Relaxed structures: BaGa3Al

In BaGa3Al, every Al atom was replaced by Mg, Cd, In or Sn. Each began in the structure of BaGa3Al, and the atoms and the lattice relaxed within its symmetry.

BaGa3Al (I4mm), relaxed in MS2 (GPAW):
{"group": "I4mm", "cell": {"a": 4.564, "c": 10.792}, "sites": [["Al", "2a", 0, 0, 0.3756], ["Ba", "2a", 0, 0, 0.9997], ["Ga", "2a", 0, 0, 0.619], ["Ga", "4b", 0, 0.5, 0.2476]]}

BaGa3Al (I4mm), relaxed in HISS (our DFT code):
{"group": "I4mm", "cell": {"a": 4.55, "c": 10.87}, "sites": [["Al", "2a", 0, 0, 0.3766], ["Ba", "2a", 0, 0, 0.9997], ["Ga", "2a", 0, 0, 0.6176], ["Ga", "4b", 0, 0.5, 0.2478]]}

BaGa3Al (I4mm), relaxed in HSE06 (our DFT code):
{"group": "I4mm", "cell": {"a": 4.587, "c": 10.857}, "sites": [["Al", "2a", 0, 0, 0.3757], ["Ba", "2a", 0, 0, 0.9998], ["Ga", "2a", 0, 0, 0.6179], ["Ga", "4b", 0, 0.5, 0.248]]}

BaGa3Al (I4mm), relaxed in LDA (SIESTA):
{"group": "I4mm", "cell": {"a": 4.507, "c": 10.554}, "sites": [["Al", "2a", 0, 0, 0.3754], ["Ba", "2a", 0, 0, 0.9995], ["Ga", "2a", 0, 0, 0.6188], ["Ga", "4b", 0, 0.5, 0.2479]]}

BaGa3Mg (I4mm), relaxed in PBEsol (our DFT code):
{"group": "I4mm", "cell": {"a": 4.528, "c": 11.405}, "sites": [["Ba", "2a", 0, 0, 0.0004], ["Ga", "2a", 0, 0, 0.6211], ["Ga", "4b", 0, 0.5, 0.2441], ["Mg", "2a", 0, 0, 0.3797]]}

BaGa3Mg (I4mm), relaxed in HISS (our DFT code):
{"group": "I4mm", "cell": {"a": 4.497, "c": 11.821}, "sites": [["Ba", "2a", 0, 0, 0.0011], ["Ga", "2a", 0, 0, 0.6191], ["Ga", "4b", 0, 0.5, 0.2437], ["Mg", "2a", 0, 0, 0.3817]]}

BaGa3Mg (I4mm), relaxed in HSE06 (our DFT code):
{"group": "I4mm", "cell": {"a": 4.546, "c": 11.736}, "sites": [["Ba", "2a", 0, 0, 0.0004], ["Ga", "2a", 0, 0, 0.6194], ["Ga", "4b", 0, 0.5, 0.2443], ["Mg", "2a", 0, 0, 0.3811]]}

BaGa3Cd (I4mm), relaxed in PBEsol (our DFT code):
{"group": "I4mm", "cell": {"a": 4.564, "c": 11.168}, "sites": [["Ba", "2a", 0, 0, 0.0006], ["Cd", "2a", 0, 0, 0.3795], ["Ga", "2a", 0, 0, 0.6213], ["Ga", "4b", 0, 0.5, 0.244]]}

BaGa3Cd (I4mm), relaxed in HISS (our DFT code):
{"group": "I4mm", "cell": {"a": 4.535, "c": 11.631}, "sites": [["Ba", "2a", 0, 0, 0.0018], ["Cd", "2a", 0, 0, 0.3824], ["Ga", "2a", 0, 0, 0.6186], ["Ga", "4b", 0, 0.5, 0.2434]]}

BaGa3Cd (I4mm), relaxed in HSE06 (our DFT code):
{"group": "I4mm", "cell": {"a": 4.566, "c": 11.634}, "sites": [["Ba", "2a", 0, 0, 0.0015], ["Cd", "2a", 0, 0, 0.382], ["Ga", "2a", 0, 0, 0.6186], ["Ga", "4b", 0, 0.5, 0.2436]]}

BaGa3In (I4mm), relaxed in PBEsol (our DFT code):
{"group": "I4mm", "cell": {"a": 4.684, "c": 10.833}, "sites": [["Ba", "2a", 0, 0, 0.0009], ["Ga", "2a", 0, 0, 0.6279], ["Ga", "4b", 0, 0.5, 0.2412], ["In", "2a", 0, 0, 0.3782]]}

BaGa3In (I4mm), relaxed in OFR2 (VASP):
{"group": "I4mm", "cell": {"a": 4.687, "c": 10.85}, "sites": [["Ba", "2a", 0, 0, 0.0009], ["Ga", "2a", 0, 0, 0.628], ["Ga", "4b", 0, 0.5, 0.2414], ["In", "2a", 0, 0, 0.3777]]}

BaGa3In (I4mm), relaxed in MS2 (GPAW):
{"group": "I4mm", "cell": {"a": 4.698, "c": 10.903}, "sites": [["Ba", "2a", 0, 0, 0.0016], ["Ga", "2a", 0, 0, 0.6268], ["Ga", "4b", 0, 0.5, 0.2419], ["In", "2a", 0, 0, 0.3772]]}

BaGa3In (I4mm), relaxed in HISS (our DFT code):
{"group": "I4mm", "cell": {"a": 4.677, "c": 11.129}, "sites": [["Ba", "2a", 0, 0, 0.0022], ["Ga", "2a", 0, 0, 0.6244], ["Ga", "4b", 0, 0.5, 0.2419], ["In", "2a", 0, 0, 0.379]]}

BaGa3In (I4mm), relaxed in HSE06 (our DFT code):
{"group": "I4mm", "cell": {"a": 4.708, "c": 11.156}, "sites": [["Ba", "2a", 0, 0, 0.0019], ["Ga", "2a", 0, 0, 0.6251], ["Ga", "4b", 0, 0.5, 0.2418], ["In", "2a", 0, 0, 0.3789]]}

BaGa3In (I4mm), relaxed in LDA (SIESTA):
{"group": "I4mm", "cell": {"a": 4.647, "c": 10.708}, "sites": [["Ba", "2a", 0, 0, 0.0005], ["Ga", "2a", 0, 0, 0.6281], ["Ga", "4b", 0, 0.5, 0.2413], ["In", "2a", 0, 0, 0.3782]]}

BaGa3Sn (I4mm), relaxed in r2SCAN (our DFT code):
{"group": "I4mm", "cell": {"a": 4.834, "c": 10.66}, "sites": [["Ba", "2a", 0, 0, 0.9987], ["Ga", "2a", 0, 0, 0.6349], ["Ga", "4b", 0, 0.5, 0.2396], ["Sn", "2a", 0, 0, 0.3765]]}

BaGa3Sn (I4mm), relaxed in PBEsol (our DFT code):
{"group": "I4mm", "cell": {"a": 4.794, "c": 10.513}, "sites": [["Ba", "2a", 0, 0, 0.9982], ["Ga", "2a", 0, 0, 0.6355], ["Ga", "4b", 0, 0.5, 0.2392], ["Sn", "2a", 0, 0, 0.3772]]}

BaGa3Sn (I4mm), relaxed in HISS (our DFT code):
{"group": "I4mm", "cell": {"a": 4.816, "c": 10.65}, "sites": [["Ba", "2a", 0, 0, 0.9988], ["Ga", "2a", 0, 0, 0.6335], ["Ga", "4b", 0, 0.5, 0.2401], ["Sn", "2a", 0, 0, 0.377]]}

BaGa3Sn (I4mm), relaxed in HSE06 (our DFT code):
{"group": "I4mm", "cell": {"a": 4.844, "c": 10.696}, "sites": [["Ba", "2a", 0, 0, 0.9986], ["Ga", "2a", 0, 0, 0.6338], ["Ga", "4b", 0, 0.5, 0.24], ["Sn", "2a", 0, 0, 0.377]]}

BaGa3In (I4mm), held on the lattice of BaGa3Al, relaxed in r2SCAN (our DFT code):
{"group": "I4mm", "cell": {"a": 4.584, "c": 10.795}, "sites": [["Ba", "2a", 0, 0, 0.0009], ["Ga", "2a", 0, 0, 0.6261], ["Ga", "4b", 0, 0.5, 0.2416], ["In", "2a", 0, 0, 0.3792]]}

BaGa3In (I4mm), held on the lattice of BaGa3Al, relaxed in PBEsol (our DFT code):
{"group": "I4mm", "cell": {"a": 4.544, "c": 10.664}, "sites": [["Ba", "2a", 0, 0, 0.001], ["Ga", "2a", 0, 0, 0.6262], ["Ga", "4b", 0, 0.5, 0.2413], ["In", "2a", 0, 0, 0.3796]]}

BaGa3In (I4mm), held on the lattice of BaGa3Al, relaxed in HISS (our DFT code):
{"group": "I4mm", "cell": {"a": 4.551, "c": 10.864}, "sites": [["Ba", "2a", 0, 0, 0.0017], ["Ga", "2a", 0, 0, 0.6238], ["Ga", "4b", 0, 0.5, 0.2419], ["In", "2a", 0, 0, 0.3801]]}

BaGa3In (I4mm), held on the lattice of BaGa3Al, relaxed in HSE06 (our DFT code):
{"group": "I4mm", "cell": {"a": 4.588, "c": 10.856}, "sites": [["Ba", "2a", 0, 0, 0.0012], ["Ga", "2a", 0, 0, 0.6248], ["Ga", "4b", 0, 0.5, 0.2417], ["In", "2a", 0, 0, 0.3798]]}
